Relaxed structures: Ga3BN3P

Films of Ga3BN3P with (11-20) faces were cut to different thicknesses. Each has the bulk's composition, and bare surfaces. Indices refer to the conventional cell of the ordered crystal (P3m1). The in-plane lattice was held at the bulk's, and all atoms relaxed.

Ga3BN3P (P3m1), relaxed in HSE06:
{"group": "P3m1", "cell": {"a": 3.182, "c": 10.545}, "sites": [["B", "1a", 0, 0, 0.5316], ["Ga", "1a", 0, 0, 0.9903], ["Ga", "1b", "1/3", "2/3", 0.2374], ["Ga", "1b", "1/3", "2/3", 0.7443], ["N", "1a", 0, 0, 0.1744], ["N", "1a", 0, 0, 0.6818], ["N", "1b", "1/3", "2/3", 0.9285], ["P", "1b", "1/3", "2/3", 0.4618]]}

The (11-20) surface of Ga3BN3P (P3m1), 4.8 Å film, relaxed in HSE06:
24
Lattice="10.5454 0 0 0 5.5122 0 0 0 16.1791" pbc="T T F"
P 5.615 2.67 6.292
N 0.827 2.738 6.493
N 8.743 4.624 6.504
Ga 2.65 2.895 6.625
N 3.502 4.555 6.596
Ga 7.862 2.997 6.663
Ga 0.003 4.388 6.672
B 4.88 4.4 6.759
N 0.79 0.002 8.09
Ga 2.741 0.039 8.09
P 5.76 0.045 8.09
Ga 8.11 0.069 8.09
Ga 0.133 1.83 8.09
N 3.432 1.846 8.09
B 4.984 1.873 8.09
N 8.703 1.908 8.09
B 4.88 4.4 9.42
Ga 7.862 2.997 9.516
Ga 0.003 4.388 9.507
Ga 2.65 2.895 9.554
N 3.502 4.555 9.583
N 0.827 2.738 9.686
N 8.743 4.624 9.675
P 5.615 2.67 9.887

The (11-20) surface of Ga3BN3P (P3m1), 4.8 Å film, relaxed in PBEsol:
24
Lattice="10.5507 0 0 0 5.5063 0 0 0 16.1791" pbc="T T F"
P 5.613 2.663 6.291
N 0.823 2.725 6.479
N 8.741 4.626 6.49
Ga 2.65 2.893 6.622
N 3.51 4.555 6.594
Ga 7.858 2.994 6.667
Ga 10.548 4.377 6.676
B 4.894 4.399 6.76
N 0.791 0.007 8.09
Ga 2.739 0.037 8.09
P 5.772 0.048 8.09
Ga 8.11 0.063 8.09
Ga 0.133 1.833 8.09
N 3.446 1.843 8.09
B 4.994 1.878 8.09
N 8.71 1.9 8.09
B 4.894 4.399 9.419
Ga 7.858 2.994 9.513
Ga 10.548 4.377 9.503
Ga 2.65 2.893 9.557
N 3.51 4.555 9.585
N 0.823 2.725 9.7
N 8.741 4.626 9.689
P 5.613 2.663 9.888

The (11-20) surface of Ga3BN3P (P3m1), 4.8 Å film, relaxed in r2SCAN:
24
Lattice="10.5536 0 0 0 5.515 0 0 0 16.1791" pbc="T T F"
P 5.626 2.674 6.284
N 0.824 2.738 6.492
N 8.749 4.627 6.503
Ga 2.649 2.896 6.622
N 3.504 4.558 6.596
Ga 7.869 2.996 6.662
Ga 0.002 4.391 6.671
B 4.887 4.406 6.751
N 0.791 0.006 8.09
Ga 2.74 0.039 8.09
P 5.769 0.042 8.09
Ga 8.11 0.067 8.09
Ga 0.13 1.831 8.09
N 3.437 1.847 8.09
B 4.991 1.872 8.09
N 8.71 1.904 8.09
B 4.887 4.406 9.428
Ga 7.869 2.996 9.517
Ga 0.002 4.391 9.508
Ga 2.649 2.896 9.557
N 3.504 4.558 9.583
N 0.824 2.738 9.687
N 8.749 4.627 9.676
P 5.626 2.674 9.895

The (11-20) surface of Ga3BN3P (P3m1), 6.4 Å film, relaxed in HSE06:
32
Lattice="10.5454 0 0 0 5.5122 0 0 0 17.7686" pbc="T T F"
P 5.611 2.678 6.274
N 0.827 2.762 6.489
N 8.728 4.585 6.544
N 3.506 4.539 6.639
Ga 2.644 2.891 6.652
Ga 7.835 2.97 6.733
Ga 10.533 4.39 6.741
B 4.888 4.389 6.799
Ga 8.079 0.061 8.032
Ga 0.121 1.823 7.994
B 4.962 1.858 8.029
N 0.78 0.002 8.083
Ga 2.722 0.036 8.054
P 5.727 0.032 8.112
N 3.405 1.848 8.074
N 8.721 1.883 8.054
N 0.78 2.758 9.685
Ga 2.722 2.792 9.714
P 5.727 2.789 9.657
Ga 8.079 2.817 9.736
N 3.405 4.604 9.695
B 4.962 4.614 9.74
N 8.721 4.639 9.715
Ga 0.121 4.579 9.774
Ga 7.835 0.214 11.035
B 4.888 1.633 10.969
Ga 10.533 1.634 11.028
Ga 2.644 0.135 11.117
N 3.506 1.783 11.13
N 8.728 1.829 11.225
N 0.827 0.006 11.28
P 5.611 5.434 11.494

The (11-20) surface of Ga3BN3P (P3m1), 6.4 Å film, relaxed in PBEsol:
32
Lattice="10.5507 0 0 0 5.5063 0 0 0 17.7686" pbc="T T F"
P 5.608 2.672 6.279
N 0.825 2.75 6.478
N 8.726 4.586 6.534
Ga 2.646 2.886 6.647
N 3.514 4.539 6.638
Ga 7.83 2.967 6.74
Ga 10.533 4.38 6.748
B 4.903 4.389 6.8
Ga 8.077 0.057 8.036
Ga 0.12 1.824 7.995
B 4.969 1.859 8.034
N 0.781 0.004 8.086
Ga 2.72 0.036 8.056
P 5.736 0.035 8.112
N 3.416 1.846 8.079
N 8.726 1.877 8.055
N 0.781 2.757 9.683
Ga 2.72 2.789 9.713
P 5.736 2.788 9.656
Ga 8.077 2.81 9.733
N 3.416 4.599 9.689
B 4.969 4.612 9.734
N 8.726 4.631 9.714
Ga 0.12 4.577 9.773
Ga 7.83 0.214 11.028
B 4.903 1.636 10.969
Ga 10.533 1.627 11.021
Ga 2.646 0.133 11.122
N 3.514 1.785 11.13
N 8.726 1.833 11.234
N 0.825 5.503 11.29
P 5.608 5.426 11.49

The (11-20) surface of Ga3BN3P (P3m1), 6.4 Å film, relaxed in r2SCAN:
32
Lattice="10.5536 0 0 0 5.515 0 0 0 17.7686" pbc="T T F"
P 5.622 2.683 6.268
N 0.825 2.762 6.49
N 8.736 4.587 6.545
Ga 2.644 2.89 6.648
N 3.507 4.541 6.638
Ga 7.843 2.969 6.731
Ga 10.542 4.394 6.742
B 4.894 4.396 6.789
Ga 8.079 0.06 8.031
Ga 0.117 1.825 7.995
B 4.969 1.858 8.028
N 0.781 0.005 8.085
Ga 2.721 0.037 8.053
P 5.736 0.031 8.104
N 3.41 1.849 8.076
N 8.726 1.881 8.055
N 0.781 2.762 9.683
Ga 2.721 2.794 9.715
P 5.736 2.789 9.665
Ga 8.079 2.817 9.737
N 3.41 4.606 9.692
B 4.969 4.616 9.74
N 8.726 4.638 9.714
Ga 0.117 4.582 9.774
Ga 7.843 0.211 11.038
B 4.894 1.638 10.979
Ga 10.542 1.637 11.027
Ga 2.644 0.133 11.12
N 3.507 1.784 11.131
N 8.736 1.83 11.224
N 0.825 0.004 11.278
P 5.622 5.441 11.501

The (11-20) surface of Ga3BN3P (P3m1), 7.9 Å film, relaxed in HSE06:
40
Lattice="10.5454 0 0 0 5.5122 0 0 0 19.3581" pbc="T T F"
P 5.602 2.669 6.287
N 0.818 2.751 6.493
N 8.721 4.582 6.535
Ga 2.636 2.884 6.647
N 3.494 4.535 6.624
Ga 7.83 2.968 6.723
Ga 10.526 4.383 6.716
B 4.876 4.388 6.779
Ga 0.122 1.83 8.027
N 0.783 0.006 8.063
Ga 2.726 0.026 8.061
P 5.723 0.034 8.079
Ga 8.073 0.043 8.054
N 3.4 1.842 8.086
B 4.964 1.858 8.05
N 8.713 1.87 8.062
N 0.76 2.74 9.679
Ga 2.708 2.777 9.679
P 5.698 2.77 9.679
Ga 8.083 2.8 9.679
Ga 0.128 4.596 9.679
N 3.381 4.617 9.679
B 4.948 4.61 9.679
N 8.733 4.643 9.679
N 0.783 0.006 11.295
Ga 2.726 0.026 11.297
P 5.723 0.034 11.28
Ga 8.073 0.043 11.304
Ga 0.122 1.83 11.331
N 3.4 1.842 11.272
B 4.964 1.858 11.308
N 8.713 1.87 11.296
Ga 7.83 2.968 12.635
B 4.876 4.388 12.579
Ga 10.526 4.383 12.642
Ga 2.636 2.884 12.711
N 3.494 4.535 12.735
N 8.721 4.582 12.823
N 0.818 2.751 12.866
P 5.602 2.669 13.071

The (11-20) surface of Ga3BN3P (P3m1), 7.9 Å film, relaxed in PBEsol:
40
Lattice="10.5507 0 0 0 5.5063 0 0 0 19.3581" pbc="T T F"
P 5.6 2.664 6.293
N 0.815 2.739 6.482
N 8.719 4.583 6.526
Ga 2.638 2.878 6.64
N 3.502 4.535 6.624
Ga 7.825 2.965 6.731
Ga 10.525 4.372 6.724
B 4.89 4.388 6.782
Ga 0.12 1.831 8.028
N 0.784 0.008 8.066
Ga 2.725 0.025 8.062
P 5.733 0.038 8.081
Ga 8.07 0.04 8.056
N 3.41 1.841 8.091
B 4.971 1.861 8.055
N 8.719 1.864 8.064
N 0.761 2.737 9.679
Ga 2.706 2.775 9.679
P 5.705 2.769 9.679
Ga 8.078 2.795 9.679
Ga 0.124 4.59 9.679
N 3.392 4.613 9.679
B 4.955 4.607 9.679
N 8.736 4.636 9.679
N 0.784 0.008 11.292
Ga 2.725 0.025 11.296
P 5.733 0.038 11.277
Ga 8.07 0.04 11.302
Ga 0.12 1.831 11.33
N 3.41 1.841 11.267
B 4.971 1.861 11.303
N 8.719 1.864 11.294
Ga 7.825 2.965 12.627
B 4.89 4.388 12.576
Ga 10.525 4.372 12.634
Ga 2.638 2.878 12.718
N 3.502 4.535 12.734
N 8.719 4.583 12.833
N 0.815 2.739 12.876
P 5.6 2.664 13.065

The (11-20) surface of Ga3BN3P (P3m1), 7.9 Å film, relaxed in r2SCAN:
40
Lattice="10.5536 0 0 0 5.515 0 0 0 19.3581" pbc="T T F"
P 5.613 2.675 6.278
N 0.816 2.751 6.493
N 8.729 4.585 6.536
Ga 2.636 2.883 6.642
N 3.495 4.538 6.623
Ga 7.839 2.967 6.72
Ga 10.534 4.386 6.717
B 4.882 4.395 6.769
Ga 0.119 1.831 8.028
B 4.971 1.859 8.047
N 0.783 0.008 8.066
Ga 2.725 0.026 8.061
P 5.733 0.034 8.071
Ga 8.073 0.042 8.053
N 3.403 1.843 8.088
N 8.719 1.868 8.063
N 0.76 2.742 9.679
Ga 2.706 2.778 9.679
P 5.707 2.771 9.679
Ga 8.082 2.801 9.679
Ga 0.123 4.598 9.679
N 3.385 4.619 9.679
B 4.955 4.613 9.679
N 8.737 4.644 9.679
N 0.783 0.008 11.292
Ga 2.725 0.026 11.297
P 5.733 0.034 11.287
Ga 8.073 0.042 11.305
Ga 0.119 1.831 11.33
N 3.403 1.843 11.271
B 4.971 1.859 11.311
N 8.719 1.868 11.295
Ga 7.839 2.967 12.638
B 4.882 4.395 12.589
Ga 10.534 4.386 12.641
Ga 2.636 2.883 12.716
N 3.495 4.538 12.735
N 8.729 4.585 12.822
N 0.816 2.751 12.865
P 5.613 2.675 13.08
